Crystal record: BaPtSe6 (P-1)

This crystal was modelled from BaPtS6 (P-1) by replacing S by Se.

HSE06: hybrid DFT (our DFT code), gave the structure
G0W0@HSE06: many-body GW (VASP), at the HSE06 geometry
r2SCAN: meta-GGA DFT (our DFT code), relaxed for itself

Computing times, on virtual CPUs of a shared AMD EPYC server
Method | k-points | One run
HSE06 (our DFT code) | 6×6×5 | 69 s on 8 CPUs
HSE06 (VASP) | 3×3×2 | not given
r2SCAN (our DFT code) | 6×6×5 | 98 s on 2 CPUs
MS2 (VASP) | 6×6×5 | not given
MS0 (VASP) | 6×6×5 | not given
PBE0-1/3 (VASP) | 4×4×3 | not given
G0W0@HSE06 (VASP) | 3×3×2 | not given
evGW@r2SCAN (VASP) | 3×3×2 | not given
One run is the wall time to compute the 8-atom cell from scratch, at fixed geometry with those k-points, plus any analysis of its bands, orbitals and charges, which differs between methods. Semilocal runs correct the energies, forces and stresses of HSE06 (VASP) for a coarse k-mesh, and a single run's time leaves them out.

The G0W0@HSE06 k-mesh misses a band edge, which was reached by a step of 0.22 eV along the r2SCAN bands. Spin-orbit coupling is left out of the properties listed below, though the crystal holds Pt.

The crystal is triclinic (P-1). Its primitive cell in extended XYZ format, in Å:
8
Lattice="5.9046 -0.0174 -0.0713 -0.8602 6.0992 0.2225 -0.5461 -2.5469 7.6004" pbc="T T T"
Se 0.274 3.086 1.086
Se 4.224 0.449 6.665
Se 1.123 1.978 4.218
Se 3.375 1.557 3.533
Se 1.527 2.565 6.441
Se 2.972 0.969 1.31
Ba 0 0 0
Pt 2.522 3.041 0.076

Ba has 8 Se at 3.28 to 3.39 Å; Pt has 4 Se at 2.45 to 2.47 Å.

At 0 K, PBEsol in our DFT code finds no imaginary vibration at the zone centre.

Property | HSE06 | G0W0@HSE06 | r2SCAN
Band gap (eV) | 1.56 | 2.19 | 0.94
Formation energy (eV/atom) | −0.666 | n/a | −0.636
Volume per atom (Å³) | 34.57 | n/a | 34.29
Harmonic-mean hole mass (m_e) | n/a | n/a | 0.80

In HSE06 the gap is indirect. evGW@r2SCAN tends to overestimate gaps. The self-consistent evGW@r2SCAN in the program VASP gives a band gap of 2.23 eV. Local-orbital PBEsol in the program SIESTA disagrees on the harmonic-mean hole mass, giving 0.43 m_e. PBEsol in our DFT code disagrees on the harmonic-mean hole mass, giving 0.51 m_e.